Relaxed structures: GaAlNAs

One point defect at a time was put into GaAlNAs: As vacancy (next to 3 Al and 1 Ga); As-on-Ga antisite (4-fold site); Li interstitial. The perfect cell has 32 atoms. Its lattice was held, and the atoms relaxed.

A neutral As vacancy (next to 3 Al and 1 Ga) in GaAlNAs (P3m1), 32-atom cell, relaxed in PBE (VASP):
{"group": "P3m1", "cell": {"a": 7.21, "c": 12.013}, "sites": [["Al", "1c", "2/3", "1/3", 0.2551], ["Al", "1c", "2/3", "1/3", 0.7436], ["Al", "3d", 0.1327, 0.2655, 0.746], ["Al", "3d", 0.1739, 0.3478, 0.2536], ["As", "1c", "2/3", "1/3", 0.9531], ["As", "3d", 0.0151, 0.5076, 0.6699], ["As", "3d", 0.1645, 0.3291, 0.9546], ["Ga", "1a", 0, 0, 0.0568], ["Ga", "1a", 0, 0, 0.4163], ["Ga", "3d", 0.0003, 0.5002, 0.0473], ["Ga", "3d", 0.5024, 0.0047, 0.4624], ["N", "1a", 0, 0, 0.2245], ["N", "1c", "2/3", "1/3", 0.4121], ["N", "3d", 0.0038, 0.5019, 0.2135], ["N", "3d", 0.167, 0.334, 0.4117]]}

A neutral As-on-Ga antisite (4-fold site) in GaAlNAs (P3m1), 32-atom cell, relaxed in PBE (VASP):
32
Lattice="7.21 0 0 -3.605 6.244 0 0 0 12.0133" pbc="T T T"
As 1.789 1.758 0.417
Ga 5.394 0.989 0.635
Ga -0.134 4.255 0.641
Ga 3.712 4.255 0.641
N 5.394 0.964 2.591
N -0.03 4.076 2.58
N 3.608 4.076 2.58
N 1.789 0.858 3.09
Al 1.789 2.962 3.054
Al 5.394 3.012 3.085
Al -0.028 6.14 3.134
Al 3.606 6.14 3.134
N 1.789 3.111 4.948
N 5.394 3.02 4.961
N 0.096 6.102 5.005
N 3.482 6.102 5.005
Ga 1.789 0.925 5.183
Ga 5.394 0.901 5.517
Ga 0.024 4.088 5.474
Ga 3.554 4.088 5.474
As 1.789 1.038 7.786
As -0.076 4.183 7.947
As 3.654 4.183 7.947
As 5.394 0.977 8.024
Al 1.789 3.126 8.833
Al 0.069 0.027 9.034
Al 3.508 0.027 9.034
Al 5.394 3.07 9.042
As 1.789 3.859 11.172
As 0.152 0.176 11.539
As 3.426 0.176 11.539
As 5.394 3.071 11.503

A neutral Li interstitial in GaAlNAs (P3m1), 32-atom cell, relaxed in PBE (VASP):
{"group": "P3m1", "cell": {"a": 7.21, "c": 12.013}, "sites": [["Al", "1a", 0, 0, 0.2487], ["Al", "1a", 0, 0, 0.7614], ["Al", "3d", 0.0073, 0.5036, 0.7491], ["Al", "3d", 0.5004, 0.0007, 0.2475], ["As", "1a", 0, 0, 0.962], ["As", "1b", "1/3", "2/3", 0.6538], ["As", "3d", 0.0018, 0.5009, 0.9537], ["As", "3d", 0.3352, 0.1676, 0.6623], ["Ga", "1b", "1/3", "2/3", 0.0465], ["Ga", "1b", "1/3", "2/3", 0.4471], ["Ga", "3d", 0.338, 0.169, 0.0459], ["Ga", "3d", 0.3503, 0.1751, 0.4448], ["Li", "1a", 0, 0, 0.5597], ["N", "1a", 0, 0, 0.4053], ["N", "1b", "1/3", "2/3", 0.2119], ["N", "3d", 0.3347, 0.1674, 0.2109], ["N", "3d", 0.5018, 0.0037, 0.4051]]}
